Relaxed structures: PbSiGe2

Biaxial strain was applied to PbSiGe2 in the (11-20) plane. Positive strain is tensile. Indices refer to the conventional cell of the ordered crystal (R3m). On the cubic axes of the simpler crystal in which Si and Pb aren't told apart, (11-20) is of the type {110}. The atoms and the rest of the lattice relaxed, so that the only stress is the imposed one.

PbSiGe2 (R3m), -1% biaxial strain in the (11-20) plane, relaxed in PBE (GPAW):
{"group": "Cm", "cell": {"a": 7.248, "b": 4.256, "c": 7.375, "beta": 109.12}, "sites": [["Ge", "2a", 0.1144, 0.5, 0.8458], ["Ge", "2a", 0.1323, 0, 0.3995], ["Pb", "2a", 0.0029, 0, 0.004], ["Si", "2a", 0.0005, 0.5, 0.5007]]}

PbSiGe2 (R3m), -2% biaxial strain in the (11-20) plane, relaxed in PBE (GPAW):
{"group": "Cm", "cell": {"a": 7.175, "b": 4.288, "c": 7.301, "beta": 109.12}, "sites": [["Ge", "2a", 0.1138, 0.5, 0.8467], ["Ge", "2a", 0.1312, 0, 0.4], ["Pb", "2a", 0.0047, 0, 0.0035], ["Si", "2a", 0.0003, 0.5, 0.4997]]}

PbSiGe2 (R3m), -3% biaxial strain in the (11-20) plane, relaxed in PBE (GPAW):
{"group": "Cm", "cell": {"a": 7.102, "b": 4.321, "c": 7.226, "beta": 109.12}, "sites": [["Ge", "2a", 0.1137, 0.5, 0.8475], ["Ge", "2a", 0.1295, 0, 0.4008], ["Pb", "2a", 0.007, 0, 0.0031], ["Si", "2a", 0.4997, 0, 0.4985]]}

PbSiGe2 (R3m), -3% biaxial strain in the (11-20) plane, other dimensions held, relaxed in PBE (GPAW):
{"group": "Cm", "cell": {"a": 7.102, "b": 4.227, "c": 7.226, "beta": 109.12}, "sites": [["Ge", "2a", 0.1141, 0.5, 0.8463], ["Ge", "2a", 0.131, 0, 0.4003], ["Pb", "2a", 0.0051, 0, 0.0046], ["Si", "2a", 0.4997, 0, 0.4987]]}
